Crystal record: CoTi2VO6 (R3)

The starting structure is that of MnNiTi2O6 (R3), with Mn replaced by V, and Ni replaced by Co.

Method
VASP relaxed the atoms and the lattice in PBE+U, with PBE PAW potentials (O, Ti_pv, V_pv, Co), a 520 eV cutoff, Gaussian smearing of 0.05 eV, U = 3.25 eV on V d, U = 3.32 eV on Co d and 5×5×5 k-points along the computed cell's own vectors. r2SCAN was run once at that geometry, with no U, from the same starting spins. The spins are collinear and spin–orbit coupling is left out, so no moment has an orbital part. An atom's moment is the part within a sphere round it, so the atoms' moments needn't add up to the cell's. In a test, such moments on V to Ni lay typically 0.2 to 0.4 μB from measured ordered moments. In a test, a search of spin orders like the one below ended with antiparallel spins for three in four known antiferromagnets, and with parallel ones for seven in eight ferromagnets.

Computing times, on virtual CPUs of a shared Intel Xeon server
Method | k-points | Work | Runs | Total CPU time
PBE+U (VASP) | 5×5×5 | 1 cell of 10 atoms, relaxed | 19 | 12 h
r2SCAN (VASP) | 5×5×5 | 1 cell of 10 atoms, fixed geometry | 1 | 15 min
A total includes any relaxation, mostly from another method's geometry, and further runs for band edges, spin states, other properties or references, whose cells and meshes can differ.

The PBE+U formation energy is against the pure elements, each relaxed by the same method but with no U on V or Co. It includes the fitted corrections of Wang et al. (2021) that the Materials Project uses: −0.687 eV for each O, −1.700 eV for each V and −1.638 eV for each Co. In a test on known compounds, such values lay typically 0.05 eV per atom from measured enthalpies, and over 0.18 in one case of ten. It doesn't show whether the crystal is stable against other compounds.

Structure
The crystal is trigonal (R3). Its 10-atom cell in extended XYZ format, in Å:
10
Lattice="2.5613 1.4787 4.7354 -2.5613 1.4787 4.7354 0 -2.9575 4.7354" pbc="T T T"
O 0.996 1.573 8.21
O -1.861 0.076 8.21
O 0.864 -1.65 8.21
O -0.977 -1.566 5.968
O 1.844 -0.063 5.968
O -0.867 1.629 5.968
Ti 0 0 2.067
Ti 0 0 12.153
V 0 0 9.256
Co 0 0 5.032

Spin moments in μB, in the same order of atoms:
PBE+U: −0.03 −0.03 −0.03 −0.03 −0.03 −0.03 0.07 0.06 2.53 −2.67
r2SCAN: −0.04 −0.04 −0.04 −0.04 −0.04 −0.04 0.10 0.09 2.36 −2.56

Results
Net spin moment of the 10-atom cell: PBE+U gives 0.00 μB, r2SCAN gives 0.00 μB
Formation energy: PBE+U gives −2.815 eV/atom
Volume: PBE+U gives 10.76 Å³ per atom

In PBE+U the state given has antiparallel spins that cancel, and a gap at the computed k-points. Its spins started with sizes of 3 μB on V and 0.6 μB on Co. The crystal was first relaxed from a start with parallel spins, and two other patterns of signs were then tried at that geometry. The lower lay 35 meV per atom of Co or V below the first state, so it was relaxed in its turn and is the one given. The first had parallel spins, with a net moment of 6.00 μB for this cell. An order that wasn't tried may lie lower. The relaxation kept the symmetry of the atoms and their starting spins. Any distortions of under 0.02 Å were then averaged out.